Relaxed structures: Co2PdNi2

In Co2PdNi2, one Ni atom in 10 (next to 4 Co, 4 Ni and 4 Pd) was replaced by Ag or Pt. All runs used one cell of 25 atoms, in which the atoms and the lattice relaxed.

Ag substituting for Ni (next to 4 Co, 4 Ni and 4 Pd) in Co2PdNi2 (I4mm), 1 in 10, spin-polarized, relaxed in LDA:
{"group": "I4", "cell": {"a": 5.641, "c": 17.618}, "sites": [["Ag", "2a", 0, 0, 0.4085], ["Co", "2a", 0, 0, 0.0025], ["Co", "2a", 0, 0, 0.1923], ["Co", "8c", 0.0984, 0.7035, 0.6915], ["Co", "8c", 0.1052, 0.6869, 0.5048], ["Ni", "2a", 0, 0, 0.5957], ["Ni", "8c", 0.0899, 0.7026, 0.9092], ["Ni", "8c", 0.1012, 0.7009, 0.0989], ["Pd", "2a", 0, 0, 0.7996], ["Pd", "8c", 0.1012, 0.6976, 0.2961]]}

Pt substituting for Ni (next to 4 Co, 4 Ni and 4 Pd) in Co2PdNi2 (I4mm), 1 in 10, spin-polarized, relaxed in LDA:
{"group": "I4", "cell": {"a": 5.635, "c": 17.613}, "sites": [["Co", "2a", 0, 0, 0.002], ["Co", "2a", 0, 0, 0.1917], ["Co", "8c", 0.0992, 0.7016, 0.6916], ["Co", "8c", 0.1036, 0.6895, 0.5038], ["Ni", "2a", 0, 0, 0.5971], ["Ni", "8c", 0.0962, 0.7026, 0.9091], ["Ni", "8c", 0.1015, 0.7006, 0.0988], ["Pd", "2a", 0, 0, 0.7991], ["Pd", "8c", 0.1008, 0.6984, 0.2967], ["Pt", "2a", 0, 0, 0.4104]]}
